Orthorhombic SrPd2Ga from first principles

This crystal was modelled from SrPd2In (Pmmn) by replacing In by Ga.

Method
The geometry is from r2SCAN (VASP, 450 eV cutoff) under symmetry constraints. Values from PBEsol (VASP) and the machine-learned potential MACE-MPA-0 follow a separate relaxation.

Computing times, on virtual CPUs of a shared Intel Xeon server
Method | k-points | One run
r2SCAN (VASP) | 9×6×7 | not given
r2SCAN (GPAW) | 9×6×7 | 8.9 min on 8 CPUs
PBEsol (VASP) | 9×6×7 | not given
rMS-RPBEl (VASP) | 9×6×7 | not given
MACE-MPA-0 | n/a | under 1 s on 1 CPU
One run is the wall time to compute the 8-atom cell from scratch, at fixed geometry with those k-points, plus any analysis of its bands, orbitals and charges, which differs between methods.

The density of states is a broadened average over interpolated bands, and can be 20% or more from the value at the Fermi level itself.

Structure
The crystal is orthorhombic (Pmmn). Its primitive cell in extended XYZ format, in Å:
8
Lattice="4.3178 0 0 0 6.9245 0 0 0 5.8694" pbc="T T T"
Sr 2.159 3.462 0.827
Sr 0 0 5.043
Pd 2.159 2.096 3.715
Pd 0 1.366 2.154
Pd 2.159 4.829 3.715
Pd 0 5.558 2.154
Ga 2.159 0 2.152
Ga 0 3.462 3.718

Properties
Property | Method and value
Formation energy (eV/atom) | r2SCAN gives −0.749, PBEsol gives −0.691, MACE-MPA-0 gives −0.705
Volume per atom (Å³) | r2SCAN gives 21.94, PBEsol gives 21.37, MACE-MPA-0 gives 22.58
Bulk modulus (GPa) | MACE-MPA-0 gives 43
Density of states within 0.4 eV of E_F (states/eV per atom) | r2SCAN gives 0.33, PBEsol gives 0.35

It has no band gap in r2SCAN, and the states at the Fermi level are mainly Pd d and Pd p.

Stability
At 0 K, MACE-MPA-0 finds no imaginary vibration in a supercell of 64 atoms.